Relaxed structures: FeAl

Hydrostatic pressure was applied to FeAl. The atoms and the lattice relaxed at each pressure.

FeAl (Imma), spin-polarized, relaxed in AM05 (VASP):
{"group": "Imma", "cell": {"a": 3.0, "b": 3.982, "c": 8.152}, "sites": [["Al", "4e", 0, 0.25, 0.6128], ["Fe", "4e", 0, 0.25, 0.1375]]}

FeAl (Imma), at 2 GPa, spin-polarized, relaxed in r2SCAN (our DFT code):
{"group": "Imma", "cell": {"a": 3.122, "b": 3.99, "c": 8.053}, "sites": [["Al", "4e", 0, 0.25, 0.6142], ["Fe", "4e", 0, 0.25, 0.1375]]}

FeAl (Imma), at 2 GPa, spin-polarized, relaxed in PBEsol (our DFT code):
{"group": "Imma", "cell": {"a": 2.97, "b": 3.973, "c": 8.148}, "sites": [["Al", "4e", 0, 0.25, 0.6123], ["Fe", "4e", 0, 0.25, 0.1375]]}

FeAl (Imma), at 2 GPa, spin-polarized, relaxed in AM05 (VASP):
{"group": "Imma", "cell": {"a": 2.978, "b": 3.968, "c": 8.128}, "sites": [["Al", "4e", 0, 0.25, 0.3872], ["Fe", "4e", 0, 0.25, 0.8628]]}

FeAl (Imma), at 2 GPa, spin-polarized, relaxed in HSE06 (our DFT code) (doubtful: it relaxed to a cell whose proportions differ from the given one's by over 8%):
{"group": "Imma", "cell": {"a": 3.414, "b": 3.894, "c": 7.875}, "sites": [["Al", "4e", 0, 0.25, 0.6155], ["Fe", "4e", 0, 0.25, 0.1346]]}

FeAl (Imma), at 4 GPa, spin-polarized, relaxed in r2SCAN (our DFT code) (doubtful: the cells may differ in a second way, such as a distortion that only some of them made, so their differences needn't come from the stated change):
{"group": "Imma", "cell": {"a": 2.882, "b": 4.131, "c": 8.376}, "sites": [["Al", "4e", 0, 0.25, 0.6119], ["Fe", "4e", 0, 0.25, 0.1384]]}

FeAl (Imma), at 4 GPa, spin-polarized, relaxed in PBEsol (our DFT code):
{"group": "Imma", "cell": {"a": 2.792, "b": 3.928, "c": 8.294}, "sites": [["Al", "4e", 0, 0.25, 0.3867], ["Fe", "4e", 0, 0.25, 0.8659]]}

FeAl (Imma), at 4 GPa, spin-polarized, relaxed in AM05 (VASP) (doubtful):
{"group": "Imma", "cell": {"a": 2.911, "b": 3.973, "c": 8.161}, "sites": [["Al", "4e", 0, 0.25, 0.6122], ["Fe", "4e", 0, 0.25, 0.1372]]}

FeAl (Imma), at 4 GPa, spin-polarized, relaxed in HSE06 (our DFT code) (doubtful: the cells may differ in a second way, such as a distortion that only some of them made, so their differences needn't come from the stated change):
{"group": "Imma", "cell": {"a": 2.887, "b": 4.185, "c": 8.552}, "sites": [["Al", "4e", 0, 0.25, 0.6121], ["Fe", "4e", 0, 0.25, 0.1399]]}

FeAl (Imma), at 6 GPa, spin-polarized, relaxed in r2SCAN (our DFT code) (doubtful: the cells may differ in a second way, such as a distortion that only some of them made, so their differences needn't come from the stated change):
{"group": "Imma", "cell": {"a": 2.877, "b": 4.11, "c": 8.325}, "sites": [["Al", "4e", 0, 0.25, 0.388], ["Fe", "4e", 0, 0.25, 0.8619]]}

FeAl (Imma), at 6 GPa, spin-polarized, relaxed in PBEsol (our DFT code):
{"group": "Imma", "cell": {"a": 2.783, "b": 3.917, "c": 8.263}, "sites": [["Al", "4e", 0, 0.25, 0.6135], ["Fe", "4e", 0, 0.25, 0.134]]}

FeAl (Imma), at 6 GPa, spin-polarized, relaxed in AM05 (VASP):
{"group": "Imma", "cell": {"a": 2.785, "b": 3.915, "c": 8.252}, "sites": [["Al", "4e", 0, 0.25, 0.6138], ["Fe", "4e", 0, 0.25, 0.1341]]}

FeAl (Imma), at 6 GPa, spin-polarized, relaxed in HSE06 (our DFT code) (doubtful: the cells may differ in a second way, such as a distortion that only some of them made, so their differences needn't come from the stated change):
{"group": "Imma", "cell": {"a": 2.875, "b": 4.166, "c": 8.507}, "sites": [["Al", "4e", 0, 0.25, 0.3878], ["Fe", "4e", 0, 0.25, 0.8603]]}
